Magnetic moments of NaLa4FeO8 (Cmmm)

The starting structure is that of LiLa4CuO8 (Cmmm), with Cu replaced by Fe, and Li replaced by Na.

VASP relaxed the atoms and the lattice in PBE+U, with PBE PAW potentials (O, Na_pv, Fe_pv, La), a 520 eV cutoff, Gaussian smearing of 0.05 eV, U = 5.3 eV on Fe d and 4×3×3 k-points along the computed cell's own vectors. r2SCAN was run once at that geometry, with no U, from the same starting spins. The spins are collinear and spin–orbit coupling is left out, so no moment has an orbital part. An atom's moment is the part within a sphere round it, so the atoms' moments needn't add up to the cell's. In a test, such moments on V to Ni lay typically 0.2 to 0.4 μB from measured ordered moments. In a test, a search of spin orders like the one below ended with antiparallel spins for three in four known antiferromagnets, and with parallel ones for seven in eight ferromagnets.

Computing times, on virtual CPUs of a shared Intel Xeon server
Method | k-points | Work | Runs | Total CPU time
PBE+U (VASP) | 4×3×3 | 1 cell of 28 atoms, relaxed | 8 | 10 h
r2SCAN (VASP) | 4×3×3 | 1 cell of 28 atoms, fixed geometry | 1 | 2.5 h
A total includes any relaxation, mostly from another method's geometry, and further runs for band edges, spin states, other properties or references, whose cells and meshes can differ.

A machine-learned potential finds that the relaxed structure, once disturbed, distorts and gains about 33 meV per atom or more. The PBE+U formation energy is against the pure elements, each relaxed by the same method but with no U on Fe. It includes the fitted corrections of Wang et al. (2021) that the Materials Project uses: −0.687 eV for each O and −2.256 eV for each Fe. In a test on known compounds, such values lay typically 0.05 eV per atom from measured enthalpies, and over 0.18 in one case of ten. It doesn't show whether the crystal is stable against other compounds.

The crystal is orthorhombic (Cmmm). Its 28-atom cell in fractional coordinates:
a, b, c = 6.866, 8.021, 8.021 Å; α, β, γ = 90.42°, 73.15°, 73.15°
O 0 0.7605 0.9971
O 0.6426 0.5894 0.5894
O 0.3574 0.9106 0.9106
O 0.3749 0.4063 0.9063
O 0.6251 0.5937 0.0937
O 0 0.2395 0.0029
O 0 0.5029 0.7395
O 0 0.4971 0.2605
O 0 0.2605 0.4971
O 0.6426 0.0894 0.0894
O 0.3574 0.4106 0.4106
O 0.3749 0.9063 0.4063
O 0.6251 0.0937 0.5937
O 0 0.7395 0.5029
O 0 0.0029 0.2395
O 0 0.9971 0.7605
Na 0 0.5 0
Na 0 0 0.5
Fe 0 0 0
Fe 0 0.5 0.5
La 0.273 0.6818 0.1818
La 0.727 0.3182 0.8182
La 0.2736 0.6816 0.6816
La 0.7264 0.8184 0.8184
La 0.273 0.1818 0.6818
La 0.727 0.8182 0.3182
La 0.2736 0.1816 0.1816
La 0.7264 0.3184 0.3184

Spin moments in μB, in the same order of atoms:
PBE+U: 0.10 −0.07 0.07 0.00 0.00 0.10 −0.10 −0.10 −0.10 0.07 −0.07 0.00 0.00 −0.10 0.10 0.10 0.00 0.00 4.24 −4.24 0.00 0.00 −0.01 0.01 0.00 0.00 0.01 −0.01
r2SCAN: 0.13 −0.08 0.08 0.00 0.00 0.13 −0.13 −0.13 −0.13 0.08 −0.08 0.00 0.00 −0.13 0.13 0.13 0.00 0.00 4.06 −4.06 0.00 0.00 −0.01 0.01 0.00 0.00 0.01 −0.01

Property | Method and value
Net spin moment of the 28-atom cell | PBE+U gives 0.00 μB, r2SCAN gives 0.00 μB
Formation energy | PBE+U gives −3.136 eV/atom
Volume | PBE+U gives 14.38 Å³ per atom

In PBE+U the state given has antiparallel spins that cancel, and a gap at the computed k-points. Its spins started with sizes of 5 μB on Fe. The cell was doubled to hold this order. The crystal was first relaxed from a start with parallel spins, and two other patterns of signs were then tried at that geometry. The lower lay 6 meV per atom of Fe below the first state, so it was relaxed in its turn and is the one given. The first had parallel spins, with a net moment of 10.00 μB for this cell. So small a difference leaves the true order open. The relaxation kept the symmetry of the atoms and their starting spins. Any distortions of under 0.02 Å were then averaged out.